Relaxed structures: Pr2CuO4

In Pr2CuO4, every Pr atom was replaced by In, La, Nd or Gd. Each began in the structure of Pr2CuO4, and the atoms and the lattice relaxed within its symmetry.

Gd2CuO4 (I4/mmm), held on the lattice of Pr2CuO4, spin-polarized, relaxed in PBEsol (VASP):
{"group": "I4/mmm", "cell": {"a": 3.911, "c": 11.702}, "sites": [["Cu", "2a", 0, 0, 0], ["Gd", "4e", 0, 0, 0.3493], ["O", "4c", 0, 0.5, 0], ["O", "4d", 0, 0.5, 0.25]]}
